Relaxed structures: Cd4ZnS5

In Cd4ZnS5, a fraction x of the S atoms was replaced by Se. Every composition used one cell of 10 atoms with 5 of these sites, and the atoms and the lattice relaxed.

Cd4ZnSe2S3 (P1), relaxed in PBEsol (VASP):
10
Lattice="-4.6168 4.6168 2.9107 4.628 -4.6185 2.9309 4.5969 4.5986 -2.9133" pbc="T T T"
Cd 3.691 2.635 -1.453
Se 1.727 3.752 -0.105
Se 0.024 0.003 0.002
S 5.461 1.735 0.109
Zn 4.554 0.021 1.411
Cd 2.704 5.607 1.469
Cd 0.947 1.89 1.579
S 2.876 0.824 2.822
S -0.878 2.888 3.015
Cd 1.942 -0.978 4.333

Cd4ZnSe2S3 (P1), relaxed in r2SCAN (VASP):
10
Lattice="-4.6535 4.6535 2.932 4.6659 -4.6555 2.9547 4.6304 4.6324 -2.9351" pbc="T T T"
Cd 3.716 2.654 -1.463
Se 1.737 3.783 -0.107
Se 0.023 0.003 0.001
S 5.499 1.743 0.113
Zn 4.593 0.017 1.425
Cd 2.723 5.649 1.482
Cd 0.954 1.905 1.589
S 2.901 0.828 2.84
S -0.883 2.914 3.04
Cd 1.958 -0.986 4.368

Cd4ZnSe3S2 (C2), relaxed in PBEsol (VASP):
{"group": "C2", "cell": {"a": 13.104, "b": 5.899, "c": 9.291, "beta": 134.72}, "sites": [["Cd", "4c", 0.0967, 0.2609, 0.8882], ["Cd", "4c", 0.2056, 0.7512, 0.3152], ["S", "4c", 0.0953, 0.5161, 0.4065], ["Se", "2a", 0, 0.0003, 0], ["Se", "4c", 0.189, 0.9818, 0.7794], ["Zn", "2b", 0, 0.7297, 0.5]]}

Cd4ZnSe3S2 (C2), relaxed in r2SCAN (VASP):
{"group": "C2", "cell": {"a": 13.2, "b": 5.943, "c": 9.358, "beta": 134.68}, "sites": [["Cd", "4c", 0.0969, 0.2606, 0.8883], ["Cd", "4c", 0.2056, 0.7512, 0.3152], ["S", "4c", 0.0949, 0.5164, 0.4067], ["Se", "2a", 0, 0.0001, 0], ["Se", "4c", 0.1889, 0.9813, 0.7791], ["Zn", "2b", 0, 0.7308, 0.5]]}

Cd4ZnSe4S (P1), relaxed in PBEsol (VASP):
10
Lattice="-4.704 4.7041 2.981 4.7055 -4.6944 2.9681 4.6891 4.6796 -2.9657" pbc="T T T"
Cd 3.781 2.729 -1.422
Se 1.79 3.84 -0.098
Se -0.015 9.359 0.016
S 5.571 1.775 0.1
Zn 4.73 0.057 1.428
Cd 0.944 1.921 1.491
Cd 2.725 5.661 1.559
Se 2.926 0.874 2.875
Se -0.898 2.92 3.08
Cd 1.893 -1.001 4.409

Cd4ZnSe4S (P1), relaxed in r2SCAN (VASP):
10
Lattice="-4.7399 4.74 3.004 4.7419 -4.7288 2.9896 4.7226 4.7116 -2.9864" pbc="T T T"
Cd 3.807 2.748 -1.432
Se 1.801 3.871 -0.101
Se -0.017 9.428 0.018
S 5.609 1.782 0.106
Zn 4.761 0.053 1.441
Cd 0.953 1.937 1.502
Cd 2.744 5.702 1.571
Se 2.951 0.878 2.895
Se -0.902 2.944 3.104
Cd 1.909 -1.008 4.444
